Relaxed structures: BeMg3SeTe3

In BeMg3SeTe3, a fraction x of the Te atoms was replaced by S. Every composition used one cell of 8 atoms with 3 of these sites, and the atoms and the lattice relaxed.

BeMg3SeTe2S (Cm), unstable to distortion according to a learned potential, relaxed in PBEsol:
{"group": "Cm", "cell": {"a": 15.532, "b": 4.154, "c": 7.21, "beta": 117.64}, "sites": [["Be", "2a", 0.4988, 0, 0.8282], ["Mg", "2a", 0.0018, 0, 0.3608], ["Mg", "2a", 0.2229, 0, 0.8635], ["Mg", "2a", 0.2706, 0.5, 0.4478], ["S", "2a", 0.0434, 0, 0.7382], ["Se", "2a", 0.3354, 0, 0.6754], ["Te", "2a", 0.0699, 0.5, 0.2176], ["Te", "2a", 0.3071, 0.5, 0.1184]]}

BeMg3SeTeS2 (Cm), relaxed in PBEsol:
{"group": "Cm", "cell": {"a": 14.654, "b": 4.071, "c": 7.024, "beta": 116.66}, "sites": [["Be", "2a", 0.0068, 0.5, 0.8669], ["Mg", "2a", 0.2398, 0.5, 0.4148], ["Mg", "2a", 0.2504, 0, 0.9008], ["Mg", "2a", 0.4988, 0.5, 0.3081], ["S", "2a", 0.1833, 0, 0.5148], ["S", "2a", 0.4426, 0, 0.0838], ["Se", "2a", 0.1798, 0.5, 0.0144], ["Te", "2a", 0.4484, 0.5, 0.6465]]}

BeMg3SeS3 (Cm), relaxed in PBEsol:
{"group": "Cm", "cell": {"a": 14.487, "b": 3.871, "c": 6.796, "beta": 117.63}, "sites": [["Be", "2a", 0.004, 0.5, 0.1644], ["Mg", "2a", 0.0014, 0, 0.6711], ["Mg", "2a", 0.2411, 0, 0.5663], ["Mg", "2a", 0.251, 0.5, 0.0939], ["S", "2a", 0.05, 0, 0.3587], ["S", "2a", 0.0605, 0.5, 0.9241], ["S", "2a", 0.3135, 0.5, 0.4842], ["Se", "2a", 0.3284, 0, 0.9872]]}
